Relaxed structures: In3O4Br

Hydrostatic pressure was applied to In3O4Br. The atoms and the lattice relaxed at each pressure.

In3O4Br (P4/mmm), unstable to distortion according to a learned potential, relaxed in PBEsol (GPAW):
{"group": "P4/mmm", "cell": {"a": 3.84, "c": 8.529}, "sites": [["Br", "1b", 0, 0, 0.5], ["In", "1a", 0, 0, 0], ["In", "2h", 0.5, 0.5, 0.2486], ["O", "4i", 0, 0.5, 0.1537]]}

In3O4Br (P4/mmm), at 4 GPa, relaxed in PBEsol (GPAW):
{"group": "P4/mmm", "cell": {"a": 3.802, "c": 8.227}, "sites": [["Br", "1b", 0, 0, 0.5], ["In", "1a", 0, 0, 0], ["In", "2h", 0.5, 0.5, 0.2578], ["O", "4i", 0, 0.5, 0.1578]]}

In3O4Br (P4/mmm), at 8 GPa, relaxed in PBEsol (GPAW):
{"group": "P4/mmm", "cell": {"a": 3.759, "c": 7.956}, "sites": [["Br", "1b", 0, 0, 0.5], ["In", "1a", 0, 0, 0], ["In", "2h", 0.5, 0.5, 0.27], ["O", "4i", 0, 0.5, 0.162]]}

In3O4Br (P4/mmm), at 16 GPa, relaxed in PBEsol (GPAW):
{"group": "P4/mmm", "cell": {"a": 3.705, "c": 7.655}, "sites": [["Br", "1b", 0, 0, 0.5], ["In", "1a", 0, 0, 0], ["In", "2h", 0.5, 0.5, 0.2818], ["O", "4i", 0, 0.5, 0.166]]}
